Relaxed structures: K4As3

In K4As3, every As atom was replaced by P, Sb or Bi. Each began in the structure of K4As3, and the atoms and the lattice relaxed within its symmetry.

K4As3 (Cmcm), relaxed in PBEsol (SIESTA):
{"group": "Cmcm", "cell": {"a": 5.051, "b": 11.57, "c": 15.528}, "sites": [["As", "4c", 0, 0.2204, 0.75], ["As", "8f", 0, 0.107, 0.6164], ["K", "4b", 0, 0.5, 0], ["K", "4c", 0, 0.4801, 0.25], ["K", "8f", 0, 0.1971, 0.1089]]}

K4P3 (Cmcm), relaxed in PBE (Quantum ESPRESSO):
{"group": "Cmcm", "cell": {"a": 4.996, "b": 11.474, "c": 15.119}, "sites": [["K", "4b", 0, 0.5, 0], ["K", "4c", 0, 0.4874, 0.25], ["K", "8f", 0, 0.1989, 0.1123], ["P", "4c", 0, 0.2075, 0.75], ["P", "8f", 0, 0.1089, 0.6255]]}

K4P3 (Cmcm), relaxed in PBEsol (SIESTA):
{"group": "Cmcm", "cell": {"a": 4.936, "b": 11.237, "c": 14.809}, "sites": [["K", "4b", 0, 0.5, 0], ["K", "4c", 0, 0.4851, 0.25], ["K", "8f", 0, 0.1961, 0.111], ["P", "4c", 0, 0.2117, 0.75], ["P", "8f", 0, 0.1106, 0.6227]]}

K4Sb3 (Cmcm), relaxed in PBEsol (SIESTA):
{"group": "Cmcm", "cell": {"a": 5.361, "b": 12.255, "c": 16.695}, "sites": [["K", "4b", 0, 0.5, 0], ["K", "4c", 0, 0.4743, 0.25], ["K", "8f", 0, 0.1972, 0.1066], ["Sb", "4c", 0, 0.2311, 0.75], ["Sb", "8f", 0, 0.1038, 0.6092]]}

K4Bi3 (Cmcm), relaxed in PBEsol (SIESTA):
{"group": "Cmcm", "cell": {"a": 5.489, "b": 12.443, "c": 17.123}, "sites": [["Bi", "4c", 0, 0.2367, 0.75], ["Bi", "8f", 0, 0.1012, 0.6057], ["K", "4b", 0, 0.5, 0], ["K", "4c", 0, 0.4696, 0.25], ["K", "8f", 0, 0.199, 0.1059]]}

K4P3 (Cmcm), held on the lattice of K4As3, relaxed in PBE (Quantum ESPRESSO):
{"group": "Cmcm", "cell": {"a": 5.122, "b": 11.778, "c": 15.813}, "sites": [["K", "4b", 0, 0.5, 0], ["K", "4c", 0, 0.4941, 0.25], ["K", "8f", 0, 0.2086, 0.1192], ["P", "4c", 0, 0.1955, 0.75], ["P", "8f", 0, 0.0997, 0.6304]]}

K4P3 (Cmcm), held on the lattice of K4As3, relaxed in PBEsol (SIESTA):
{"group": "Cmcm", "cell": {"a": 5.05, "b": 11.573, "c": 15.53}, "sites": [["K", "4b", 0, 0.5, 0], ["K", "4c", 0, 0.4921, 0.25], ["K", "8f", 0, 0.2059, 0.1173], ["P", "4c", 0, 0.1999, 0.75], ["P", "8f", 0, 0.1017, 0.6278]]}
